Computed properties of Pd3Cd4 (Immm)

This crystal was modelled from Pd3Au4 (Immm) by replacing Au by Cd.

Method
VASP relaxed the cell in PBEsol, with PBE PAW potentials (Pd, Cd), a 500 eV cutoff, Gaussian smearing of 0.1 eV. A copy was also relaxed with the machine-learned potential MACE-MPA-0.

Computing times, on virtual CPUs of a shared AMD EPYC server
Method | k-points | One run
PBEsol (VASP) | 13×13×13 | 2.7 min on 8 CPUs
MACE-MPA-0 | n/a | under 1 s on 1 CPU
One run is the wall time to compute the 7-atom cell from scratch, at fixed geometry with those k-points, plus any analysis of its bands, orbitals and charges, which differs between methods.

The density of states is a broadened average over interpolated bands, and can be 20% or more from the value at the Fermi level itself.

Structure
{"space_group": "Immm (No. 71)", "abc_angstrom": [3.045, 3.62, 21.706], "angles": [90, 90, 90], "sites": [["Pd", "2a", 0, 0, 0], ["Pd", "4i", 0, 0, 0.1399], ["Cd", "4i", 0, 0, 0.2907], ["Cd", "4i", 0, 0, 0.4301]]}

Properties
Property | Method and value
Formation energy (eV/atom) | PBEsol gives −0.348, MACE-MPA-0 gives −0.355
Volume per atom (Å³) | PBEsol gives 17.09, MACE-MPA-0 gives 18.13
Bulk modulus (GPa) | MACE-MPA-0 gives 84
Density of states at E_F (states/eV per atom) | PBEsol gives 0.29

It has no band gap in PBEsol.

Stability
At 0 K, MACE-MPA-0 finds no imaginary vibration in a supercell of 56 atoms.